Monoclinic Co3RhNi4Cu6 from first principles

Co3RhNi4Cu6 was derived from Co2Ni2Cu3 (R-3m; itself made from Co by substitution) by replacing 25% of the Co by Rh in an ordered pattern.

How was it computed?
PBEsol: plane-wave DFT (VASP), gave the structure
PET-OMat-S: machine-learned potential, relaxed for itself

Computing times, on virtual CPUs of a shared Intel Xeon server
Method | k-points | One run
PBEsol (VASP) | 12×7×2 | 3.3 min on 16 CPUs
PET-OMat-S | n/a | under 1 s on 1 CPU
One run is the wall time to compute the 14-atom cell from scratch, at fixed geometry with those k-points, plus any analysis of its bands, orbitals and charges, which differs between methods.

The density of states is a broadened average over interpolated bands, and can be 20% or more from the value at the Fermi level itself. The spins were started parallel, and another order may lie lower.

Where are the atoms?
The crystal is monoclinic (Pm). Its primitive cell in fractional coordinates:
a, b, c = 2.508, 4.309, 14.419 Å; α, β, γ = 96.06°, 90°, 90°
Rh 0.5 0.0717 0.7096
Co 0 0.5706 0.7069
Co 0.5 0.9301 0.2911
Co 0 0.4295 0.2911
Ni 0 0.143 0.4267
Ni 0.5 0.6424 0.4264
Ni 0 0.8543 0.5658
Ni 0.5 0.3621 0.567
Cu 0 0.2869 0.8592
Cu 0.5 0.7802 0.8566
Cu 0 0.9986 0.0021
Cu 0.5 0.5003 0.0029
Cu 0 0.7154 0.1476
Cu 0.5 0.215 0.1471

What does the calculation predict?
Formation energy (eV/atom): PBEsol gives 0.050, PET-OMat-S gives 0.045
Spin moment per atom (μB): PBEsol gives 0.55
Volume per atom (Å³): PBEsol gives 11.07, PET-OMat-S gives 11.49
Bulk modulus (GPa): PET-OMat-S gives 165
Density of states within 0.4 eV of E_F (states/eV per atom): PBEsol gives 0.97

It has no band gap in PBEsol, and the states at the Fermi level are mainly Ni d and Co d.

What is known of its stability?
At 0 K, PET-OMat-S finds no imaginary vibration at the zone centre. In PBEsol it is unstable against its elements.